Crystal record: Eu4Fe3C6 (R-3m)

The starting structure is that of Tb4Fe3B6 (R-3m), with Tb replaced by Eu, and B replaced by C.

VASP relaxed the atoms and the lattice in PBE+U, with PBE PAW potentials (C, Fe_pv, Eu), a 520 eV cutoff, Gaussian smearing of 0.1 eV, U = 6 eV on Eu f and 6×6×6 k-points along the computed cell's own vectors. The spins are collinear and spin–orbit coupling is left out, so no moment has an orbital part. An atom's moment is the part within a sphere round it, so the atoms' moments needn't add up to the cell's. In a test, such moments on V to Ni lay typically 0.2 to 0.4 μB from measured ordered moments. In a test, a search of spin orders like the one below ended with antiparallel spins for three in four known antiferromagnets, and with parallel ones for seven in eight ferromagnets.

Computing times, on virtual CPUs of a shared server
Method | k-points | Work | Runs | Total CPU time
PBE+U (VASP) | 6×6×6 | 1 cell of 13 atoms, relaxed | 8 | 22 h
A total includes any relaxation, mostly from another method's geometry, and further runs for band edges, spin states, other properties or references, whose cells and meshes can differ.

A machine-learned potential finds that the relaxed structure, once disturbed, distorts and gains about 151 meV per atom or more. The PBE+U formation energy is against the pure elements, each relaxed by the same method, and has no fitted corrections. In a test on known compounds, such values lay typically 0.05 eV per atom from measured enthalpies, and over 0.18 in one case of ten.

The crystal is trigonal, R-3m (No. 166, hexagonal axes), with a = 5.319 Å, c = 22.980 Å. These and the sites are of the conventional cell, and the computed one has 13 atoms.

Element | Site | Position | Spin moment in PBE+U (μB)
C | 18g | 0, 0.2734, 1/2 | 0.00
Fe | 3a | 0, 0, 0 | −2.96
Fe | 6c | 0, 0, 0.1270 | −0.77
Eu | 6c | 0, 0, 0.2525 | 6.84
Eu | 6c | 0, 0, 0.3985 | 6.86

Property | Method and value
Net spin moment of the 13-atom cell | PBE+U gives 25.61 μB
Formation energy | PBE+U gives 0.634 eV/atom
Volume | PBE+U gives 14.43 Å³ per atom

In PBE+U the state given has antiparallel spins that don't cancel, and no gap or one of under 0.1 eV. Its spins started with sizes of 3 μB on Fe and 7 μB on Eu. The crystal was first relaxed from a start with the spin of Eu opposed to those of the 3d metals, and one other pattern of signs was then tried at that geometry. The first state is the one given. The other had parallel spins, with a net moment of 32.50 μB for this cell, and lay 79 meV per atom of Eu or Fe above it. An order that wasn't tried may lie lower. The relaxation kept the symmetry of the atoms and their starting spins. Any distortions of under 0.02 Å were then averaged out.

As the formation energy is positive, the crystal is unstable against its elements in this method.